Relaxed structures: BaNi2P2O8

In BaNi2P2O8, one P atom in 8 was replaced by Si, Ge or Sn. All runs used one cell of 52 atoms, in which the atoms and the lattice relaxed.

BaNi2P2O8 (R-3), spin-polarized, not the ground state, relaxed in PBEsol (VASP):
{"group": "R-3", "cell": {"a": 4.772, "c": 23.216}, "sites": [["Ba", "3a", 0, 0, 0], ["Ni", "6c", 0, 0, 0.1686], ["O", "6c", 0, 0, 0.3609], ["O", "18f", 0.0086, 0.316, 0.5521], ["P", "6c", 0, 0, 0.4266]]}

Si substituting for P in BaNi2P2O8 (R-3), 1 in 8, spin-polarized, not the ground state, relaxed in PBEsol (VASP):
{"group": "R3", "cell": {"a": 9.537, "c": 23.381}, "sites": [["Ba", "3a", 0, 0, 0.4999], ["Ba", "9b", 0.1692, 0.342, 0.8322], ["Ni", "3a", 0, 0, 0.3309], ["Ni", "3a", 0, 0, 0.6685], ["Ni", "9b", 0.0011, 0.4991, 0.6691], ["Ni", "9b", 0.1658, 0.3344, 0.6657], ["O", "3a", 0, 0, 0.1414], ["O", "3a", 0, 0, 0.8622], ["O", "9b", 0.0014, 0.5007, 0.1379], ["O", "9b", 0.0037, 0.8459, 0.9489], ["O", "9b", 0.0038, 0.3473, 0.9482], ["O", "9b", 0.008, 0.8281, 0.2817], ["O", "9b", 0.0116, 0.6747, 0.3849], ["O", "9b", 0.0142, 0.1749, 0.3844], ["O", "9b", 0.1649, 0.4876, 0.3847], ["O", "9b", 0.1665, 0.83, 0.1954], ["O", "9b", 0.1674, 0.0042, 0.0503], ["O", "9b", 0.1697, 0.6779, 0.2822], ["P", "3a", 0, 0, 0.9272], ["P", "9b", 0.0003, 0.5009, 0.0728], ["P", "9b", 0.1658, 0.8315, 0.2606], ["Si", "3a", 0, 0, 0.0726]]}

Ge substituting for P in BaNi2P2O8 (R-3), 1 in 8, spin-polarized, not the ground state, relaxed in PBEsol (VASP):
{"group": "R3", "cell": {"a": 9.569, "c": 23.347}, "sites": [["Ba", "3a", 0, 0, 0.502], ["Ba", "9b", 0.0062, 0.5, 0.4997], ["Ge", "3a", 0, 0, 0.9272], ["Ni", "3a", 0, 0, 0.3326], ["Ni", "3a", 0, 0, 0.6704], ["Ni", "9b", 0.0028, 0.5002, 0.3311], ["Ni", "9b", 0.1664, 0.3354, 0.001], ["O", "3a", 0, 0, 0.1359], ["O", "3a", 0, 0, 0.8534], ["O", "9b", 0.0003, 0.5002, 0.8623], ["O", "9b", 0.0038, 0.6598, 0.9484], ["O", "9b", 0.0039, 0.1806, 0.9497], ["O", "9b", 0.0046, 0.5048, 0.1388], ["O", "9b", 0.0099, 0.8347, 0.385], ["O", "9b", 0.0127, 0.1786, 0.2826], ["O", "9b", 0.0158, 0.3373, 0.3857], ["O", "9b", 0.1567, 0.1533, 0.0486], ["O", "9b", 0.1598, 0.6737, 0.386], ["O", "9b", 0.1752, 0.017, 0.616], ["P", "3a", 0, 0, 0.0709], ["P", "9b", 0.0005, 0.5019, 0.9275], ["P", "9b", 0.0016, 0.5032, 0.0735]]}

Sn substituting for P in BaNi2P2O8 (R-3), 1 in 8, spin-polarized, not the ground state, relaxed in PBEsol (VASP):
{"group": "R3", "cell": {"a": 9.626, "c": 23.446}, "sites": [["Ba", "3a", 0, 0, 0.505], ["Ba", "9b", 0.0041, 0.4958, 0.497], ["Ni", "3a", 0, 0, 0.3349], ["Ni", "3a", 0, 0, 0.6725], ["Ni", "9b", 0.0085, 0.5011, 0.3311], ["Ni", "9b", 0.1668, 0.3405, 0.0009], ["O", "3a", 0, 0, 0.1323], ["O", "3a", 0, 0, 0.8451], ["O", "9b", 0.0027, 0.5035, 0.8636], ["O", "9b", 0.0032, 0.6738, 0.2825], ["O", "9b", 0.0039, 0.2, 0.949], ["O", "9b", 0.0076, 0.5066, 0.1393], ["O", "9b", 0.0082, 0.8327, 0.386], ["O", "9b", 0.0184, 0.3374, 0.3862], ["O", "9b", 0.019, 0.178, 0.2844], ["O", "9b", 0.1549, 0.1518, 0.0446], ["O", "9b", 0.1579, 0.6732, 0.3874], ["O", "9b", 0.1757, 0.0238, 0.6169], ["P", "3a", 0, 0, 0.0675], ["P", "9b", 0.0018, 0.5062, 0.9285], ["P", "9b", 0.0028, 0.5053, 0.0744], ["Sn", "3a", 0, 0, 0.927]]}
